Relaxed structures: Ta2NbW3

Biaxial strain was applied to Ta2NbW3 in the (001) plane. Positive strain is tensile. Indices refer to the conventional cell of the ordered crystal (Cmmm). The atoms and the rest of the lattice relaxed, so that the only stress is the imposed one.

Ta2NbW3 (Cmmm), relaxed in PBEsol (VASP):
{"group": "Cmmm", "cell": {"a": 3.2, "b": 4.562, "c": 13.547}, "sites": [["Nb", "2c", 0, 0.5, 0.5], ["Ta", "4l", 0, 0.5, 0.1666], ["W", "2a", 0, 0, 0], ["W", "4k", 0, 0, 0.3331]]}

Ta2NbW3 (Cmmm), -2% biaxial strain in the (001) plane, relaxed in r2SCAN (VASP):
{"group": "Cmmm", "cell": {"a": 3.161, "b": 4.506, "c": 13.952}, "sites": [["Nb", "2c", 0, 0.5, 0.5], ["Ta", "4l", 0, 0.5, 0.1665], ["W", "2a", 0, 0, 0], ["W", "4k", 0, 0, 0.3328]]}

Ta2NbW3 (Cmmm), -2% biaxial strain in the (001) plane, relaxed in PBEsol (VASP):
{"group": "Cmmm", "cell": {"a": 3.136, "b": 4.471, "c": 13.864}, "sites": [["Nb", "2c", 0, 0.5, 0.5], ["Ta", "4l", 0, 0.5, 0.1666], ["W", "2a", 0, 0, 0], ["W", "4k", 0, 0, 0.3331]]}

Ta2NbW3 (Cmmm), -1% biaxial strain in the (001) plane, relaxed in r2SCAN (VASP):
{"group": "Cmmm", "cell": {"a": 3.193, "b": 4.552, "c": 13.781}, "sites": [["Nb", "2c", 0, 0.5, 0.5], ["Ta", "4l", 0, 0.5, 0.1665], ["W", "2a", 0, 0, 0], ["W", "4k", 0, 0, 0.3327]]}

Ta2NbW3 (Cmmm), -1% biaxial strain in the (001) plane, relaxed in PBEsol (VASP):
{"group": "Cmmm", "cell": {"a": 3.168, "b": 4.517, "c": 13.705}, "sites": [["Nb", "2c", 0, 0.5, 0.5], ["Ta", "4l", 0, 0.5, 0.1666], ["W", "2a", 0, 0, 0], ["W", "4k", 0, 0, 0.3331]]}

Ta2NbW3 (Cmmm), +1% biaxial strain in the (001) plane, relaxed in r2SCAN (VASP):
{"group": "Cmmm", "cell": {"a": 3.258, "b": 4.644, "c": 13.466}, "sites": [["Nb", "2c", 0, 0.5, 0.5], ["Ta", "4l", 0, 0.5, 0.1665], ["W", "2a", 0, 0, 0], ["W", "4k", 0, 0, 0.3328]]}

Ta2NbW3 (Cmmm), +1% biaxial strain in the (001) plane, relaxed in PBEsol (VASP):
{"group": "Cmmm", "cell": {"a": 3.232, "b": 4.608, "c": 13.411}, "sites": [["Nb", "2c", 0, 0.5, 0.5], ["Ta", "4l", 0, 0.5, 0.1667], ["W", "2a", 0, 0, 0], ["W", "4k", 0, 0, 0.333]]}

Ta2NbW3 (Cmmm), +2% biaxial strain in the (001) plane, relaxed in r2SCAN (VASP):
{"group": "Cmmm", "cell": {"a": 3.29, "b": 4.69, "c": 13.333}, "sites": [["Nb", "2c", 0, 0.5, 0.5], ["Ta", "4l", 0, 0.5, 0.1666], ["W", "2a", 0, 0, 0], ["W", "4k", 0, 0, 0.3328]]}

Ta2NbW3 (Cmmm), +2% biaxial strain in the (001) plane, relaxed in PBEsol (VASP):
{"group": "Cmmm", "cell": {"a": 3.264, "b": 4.653, "c": 13.282}, "sites": [["Nb", "2c", 0, 0.5, 0.5], ["Ta", "4l", 0, 0.5, 0.1667], ["W", "2a", 0, 0, 0], ["W", "4k", 0, 0, 0.333]]}

Ta2NbW3 (Cmmm), +2% biaxial strain in the (001) plane, other dimensions held, relaxed in r2SCAN (VASP):
{"group": "Cmmm", "cell": {"a": 3.29, "b": 4.69, "c": 13.606}, "sites": [["Nb", "2c", 0, 0.5, 0.5], ["Ta", "4l", 0, 0.5, 0.1665], ["W", "2a", 0, 0, 0], ["W", "4k", 0, 0, 0.3325]]}

Ta2NbW3 (Cmmm), +2% biaxial strain in the (001) plane, other dimensions held, relaxed in PBEsol (VASP):
{"group": "Cmmm", "cell": {"a": 3.264, "b": 4.653, "c": 13.547}, "sites": [["Nb", "2c", 0, 0.5, 0.5], ["Ta", "4l", 0, 0.5, 0.1666], ["W", "2a", 0, 0, 0], ["W", "4k", 0, 0, 0.3328]]}
